Relaxed structures: HgSe

Hydrostatic pressure was applied to HgSe. The atoms and the lattice relaxed at each pressure.

HgSe (F-43m), at 0.5 GPa, relaxed in PBEsol (ABINIT):
{"group": "F-43m", "cell": {"a": 6.112}, "sites": [["Hg", "4a", 0, 0, 0], ["Se", "4c", 0.25, 0.25, 0.25]]}

HgSe (F-43m), at 0.5 GPa, relaxed in PBE (VASP):
{"group": "F-43m", "cell": {"a": 6.246}, "sites": [["Hg", "4a", 0, 0, 0], ["Se", "4d", 0.25, 0.25, 0.75]]}

HgSe (F-43m), at 0.5 GPa, relaxed in r2SCAN (VASP):
{"group": "F-43m", "cell": {"a": 6.173}, "sites": [["Hg", "4a", 0, 0, 0], ["Se", "4d", 0.25, 0.25, 0.75]]}

HgSe (F-43m), at 0.5 GPa, relaxed in PBE+D3 (SIESTA):
{"group": "F-43m", "cell": {"a": 6.171}, "sites": [["Hg", "4a", 0, 0, 0], ["Se", "4c", 0.25, 0.25, 0.25]]}

HgSe (F-43m), at 1 GPa, relaxed in PBEsol (ABINIT):
{"group": "F-43m", "cell": {"a": 6.094}, "sites": [["Hg", "4a", 0, 0, 0], ["Se", "4c", 0.25, 0.25, 0.25]]}

HgSe (F-43m), at 1 GPa, relaxed in PBE (VASP):
{"group": "F-43m", "cell": {"a": 6.224}, "sites": [["Hg", "4a", 0, 0, 0], ["Se", "4c", 0.25, 0.25, 0.25]]}

HgSe (F-43m), at 1 GPa, relaxed in r2SCAN (VASP):
{"group": "F-43m", "cell": {"a": 6.154}, "sites": [["Hg", "4a", 0, 0, 0], ["Se", "4c", 0.25, 0.25, 0.25]]}

HgSe (F-43m), at 1 GPa, relaxed in PBE+D3 (SIESTA):
{"group": "F-43m", "cell": {"a": 6.153}, "sites": [["Hg", "4a", 0, 0, 0], ["Se", "4c", 0.25, 0.25, 0.25]]}

HgSe (F-43m), at 2 GPa, relaxed in PBEsol (ABINIT):
{"group": "F-43m", "cell": {"a": 6.059}, "sites": [["Hg", "4a", 0, 0, 0], ["Se", "4d", 0.25, 0.25, 0.75]]}

HgSe (F-43m), at 2 GPa, relaxed in PBE (VASP):
{"group": "F-43m", "cell": {"a": 6.181}, "sites": [["Hg", "4a", 0, 0, 0], ["Se", "4c", 0.25, 0.25, 0.25]]}

HgSe (F-43m), at 2 GPa, relaxed in PBE+D3 (SIESTA):
{"group": "F-43m", "cell": {"a": 6.121}, "sites": [["Hg", "4a", 0, 0, 0], ["Se", "4d", 0.25, 0.25, 0.75]]}
